Relaxed structures: GaAlAsSb

Biaxial strain was applied to GaAlAsSb in the (001) plane. Positive strain is tensile. Indices refer to the conventional cell of the ordered crystal (Pmm2). On the tetragonal axes of the simpler crystal in which Al and Ga aren't told apart, (001) is of the type {001}. The atoms and the rest of the lattice relaxed, so that the only stress is the imposed one.

GaAlAsSb (Pmm2), relaxed in LAK (VASP):
{"group": "Pmm2", "cell": {"a": 4.246, "b": 4.254, "c": 6.015}, "sites": [["Al", "1d", 0.5, 0.5, 0.5189], ["As", "1b", 0, 0.5, 0.7475], ["Ga", "1a", 0, 0, 0.983], ["Sb", "1c", 0.5, 0, 0.2506]]}

GaAlAsSb (Pmm2), -0.5% biaxial strain in the (001) plane, relaxed in r2SCAN (VASP):
{"group": "Pmm2", "cell": {"a": 4.164, "b": 4.169, "c": 5.942}, "sites": [["Al", "1d", 0.5, 0.5, 0.5194], ["As", "1b", 0, 0.5, 0.7491], ["Ga", "1a", 0, 0, 0.9825], ["Sb", "1c", 0.5, 0, 0.249]]}

GaAlAsSb (Pmm2), -0.5% biaxial strain in the (001) plane, relaxed in PBEsol (VASP):
{"group": "Pmm2", "cell": {"a": 4.159, "b": 4.159, "c": 5.933}, "sites": [["Al", "1d", 0.5, 0.5, 0.4807], ["As", "1c", 0.5, 0, 0.2502], ["Ga", "1a", 0, 0, 0.0174], ["Sb", "1b", 0, 0.5, 0.7517]]}

GaAlAsSb (Pmm2), -0.5% biaxial strain in the (001) plane, relaxed in LAK (VASP):
{"group": "Pmm2", "cell": {"a": 4.225, "b": 4.233, "c": 6.04}, "sites": [["Al", "1d", 0.5, 0.5, 0.519], ["As", "1b", 0, 0.5, 0.7477], ["Ga", "1a", 0, 0, 0.9827], ["Sb", "1c", 0.5, 0, 0.2506]]}

GaAlAsSb (Pmm2), -1% biaxial strain in the (001) plane, relaxed in r2SCAN (VASP):
{"group": "Pmm2", "cell": {"a": 4.143, "b": 4.148, "c": 5.969}, "sites": [["Al", "1d", 0.5, 0.5, 0.5194], ["As", "1b", 0, 0.5, 0.7492], ["Ga", "1a", 0, 0, 0.9825], ["Sb", "1c", 0.5, 0, 0.2489]]}

GaAlAsSb (Pmm2), -1% biaxial strain in the (001) plane, relaxed in PBEsol (VASP):
{"group": "Pmm2", "cell": {"a": 4.138, "b": 4.138, "c": 5.961}, "sites": [["Al", "1d", 0.5, 0.5, 0.4808], ["As", "1c", 0.5, 0, 0.2501], ["Ga", "1a", 0, 0, 0.0174], ["Sb", "1b", 0, 0.5, 0.7518]]}

GaAlAsSb (Pmm2), -1% biaxial strain in the (001) plane, relaxed in LAK (VASP):
{"group": "Pmm2", "cell": {"a": 4.204, "b": 4.211, "c": 6.064}, "sites": [["Al", "1d", 0.5, 0.5, 0.5191], ["As", "1b", 0, 0.5, 0.7479], ["Ga", "1a", 0, 0, 0.9824], ["Sb", "1c", 0.5, 0, 0.2506]]}

GaAlAsSb (Pmm2), -1.5% biaxial strain in the (001) plane, relaxed in r2SCAN (VASP):
{"group": "Pmm2", "cell": {"a": 4.122, "b": 4.127, "c": 5.995}, "sites": [["Al", "1d", 0.5, 0.5, 0.5193], ["As", "1b", 0, 0.5, 0.7494], ["Ga", "1a", 0, 0, 0.9825], ["Sb", "1c", 0.5, 0, 0.2488]]}

GaAlAsSb (Pmm2), -1.5% biaxial strain in the (001) plane, relaxed in PBEsol (VASP):
{"group": "Pmm2", "cell": {"a": 4.117, "b": 4.117, "c": 5.989}, "sites": [["Al", "1d", 0.5, 0.5, 0.4808], ["As", "1c", 0.5, 0, 0.2499], ["Ga", "1a", 0, 0, 0.0174], ["Sb", "1b", 0, 0.5, 0.7519]]}

GaAlAsSb (Pmm2), -1.5% biaxial strain in the (001) plane, relaxed in LAK (VASP):
{"group": "Pmm2", "cell": {"a": 4.183, "b": 4.19, "c": 6.088}, "sites": [["Al", "1d", 0.5, 0.5, 0.5193], ["As", "1b", 0, 0.5, 0.7481], ["Ga", "1a", 0, 0, 0.982], ["Sb", "1c", 0.5, 0, 0.2506]]}

GaAlAsSb (Pmm2), -1.5% biaxial strain in the (001) plane, other dimensions held, relaxed in r2SCAN (VASP):
{"group": "Pmm2", "cell": {"a": 4.122, "b": 4.127, "c": 5.918}, "sites": [["Al", "1d", 0.5, 0.5, 0.5197], ["As", "1b", 0, 0.5, 0.7493], ["Ga", "1a", 0, 0, 0.9822], ["Sb", "1c", 0.5, 0, 0.2489]]}

GaAlAsSb (Pmm2), -1.5% biaxial strain in the (001) plane, other dimensions held, relaxed in PBEsol (VASP):
{"group": "Pmm2", "cell": {"a": 4.117, "b": 4.117, "c": 5.905}, "sites": [["Al", "1d", 0.5, 0.5, 0.4804], ["As", "1c", 0.5, 0, 0.2501], ["Ga", "1a", 0, 0, 0.0177], ["Sb", "1b", 0, 0.5, 0.7518]]}

GaAlAsSb (Pmm2), -1.5% biaxial strain in the (001) plane, other dimensions held, relaxed in LAK (VASP):
{"group": "Pmm2", "cell": {"a": 4.183, "b": 4.19, "c": 6.014}, "sites": [["Al", "1d", 0.5, 0.5, 0.5196], ["As", "1b", 0, 0.5, 0.7481], ["Ga", "1a", 0, 0, 0.9816], ["Sb", "1c", 0.5, 0, 0.2507]]}
